Relaxed structures: HfTiTa2Ge2

In HfTiTa2Ge2, a fraction x of the Hf atoms was replaced by Zr. Every composition used one cell of 12 atoms with 2 of these sites, and the atoms and the lattice relaxed.

HfTiTa2Ge2 (I4mm), relaxed in GAM (VASP):
{"group": "I4mm", "cell": {"a": 3.822, "c": 14.514}, "sites": [["Ge", "2a", 0, 0, 0.5399], ["Ge", "2a", 0, 0, 0.8128], ["Hf", "2a", 0, 0, 0.9997], ["Ta", "4b", 0, 0.5, 0.1768], ["Ti", "2a", 0, 0, 0.3511]]}

HfTiTa2Ge2 (I4mm), relaxed in HSEsol+SOC (our DFT code):
{"group": "I4mm", "cell": {"a": 3.793, "c": 14.382}, "sites": [["Ge", "2a", 0, 0, 0.538], ["Ge", "2a", 0, 0, 0.8142], ["Hf", "2a", 0, 0, 0.999], ["Ta", "4b", 0, 0.5, 0.1776], ["Ti", "2a", 0, 0, 0.3508]]}

HfZrTi2Ta4Ge4 (Amm2), relaxed in PBEsol (our DFT code):
{"group": "Amm2", "cell": {"a": 5.378, "b": 5.378, "c": 14.45}, "sites": [["Ge", "2a", 0, 0, 0.186], ["Ge", "2a", 0, 0, 0.4625], ["Ge", "2b", 0.5, 0, 0.685], ["Ge", "2b", 0.5, 0, 0.9625], ["Hf", "2b", 0.5, 0, 0.4998], ["Ta", "8f", 0.2502, 0.2499, 0.3224], ["Ti", "2a", 0, 0, 0.6497], ["Ti", "2b", 0.5, 0, 0.1496], ["Zr", "2a", 0, 0, 0.0009]]}

HfZrTi2Ta4Ge4 (Amm2), relaxed in GAM (VASP):
{"group": "Amm2", "cell": {"a": 5.412, "b": 5.412, "c": 14.561}, "sites": [["Ge", "2a", 0, 0, 0.5403], ["Ge", "2a", 0, 0, 0.8121], ["Ge", "2b", 0.5, 0, 0.0403], ["Ge", "2b", 0.5, 0, 0.3129], ["Hf", "2b", 0.5, 0, 0.5], ["Ta", "8f", 0.2502, 0.2499, 0.6771], ["Ti", "2a", 0, 0, 0.3507], ["Ti", "2b", 0.5, 0, 0.8507], ["Zr", "2a", 0, 0, 0.999]]}

HfZrTi2Ta4Ge4 (Amm2), relaxed in HSEsol+SOC (our DFT code):
{"group": "Amm2", "cell": {"a": 5.369, "b": 5.369, "c": 14.425}, "sites": [["Ge", "2a", 0, 0, 0.5384], ["Ge", "2a", 0, 0, 0.8134], ["Ge", "2b", 0.5, 0, 0.0384], ["Ge", "2b", 0.5, 0, 0.3143], ["Hf", "2b", 0.5, 0, 0.4993], ["Ta", "8f", 0.2502, 0.2499, 0.6778], ["Ti", "2a", 0, 0, 0.3506], ["Ti", "2b", 0.5, 0, 0.8507], ["Zr", "2a", 0, 0, 0.9982]]}

HfZrTi2Ta4Ge4 (Amm2), relaxed in HSE06 (our DFT code):
{"group": "Amm2", "cell": {"a": 5.41, "b": 5.41, "c": 14.535}, "sites": [["Ge", "2a", 0, 0, 0.5385], ["Ge", "2a", 0, 0, 0.8135], ["Ge", "2b", 0.5, 0, 0.0385], ["Ge", "2b", 0.5, 0, 0.3142], ["Hf", "2b", 0.5, 0, 0.4992], ["Ta", "8f", 0.2502, 0.2499, 0.6778], ["Ti", "2a", 0, 0, 0.3505], ["Ti", "2b", 0.5, 0, 0.8506], ["Zr", "2a", 0, 0, 0.9981]]}

ZrTiTa2Ge2 (I4mm), relaxed in GAM (VASP):
{"group": "I4mm", "cell": {"a": 3.832, "c": 14.608}, "sites": [["Ge", "2a", 0, 0, 0.5407], ["Ge", "2a", 0, 0, 0.8122], ["Ta", "4b", 0, 0.5, 0.1773], ["Ti", "2a", 0, 0, 0.3504], ["Zr", "2a", 0, 0, 0.9993]]}

ZrTiTa2Ge2 (I4mm), relaxed in HSE06 (our DFT code):
{"group": "I4mm", "cell": {"a": 3.828, "c": 14.575}, "sites": [["Ge", "2a", 0, 0, 0.5389], ["Ge", "2a", 0, 0, 0.8135], ["Ta", "4b", 0, 0.5, 0.178], ["Ti", "2a", 0, 0, 0.3504], ["Zr", "2a", 0, 0, 0.9984]]}
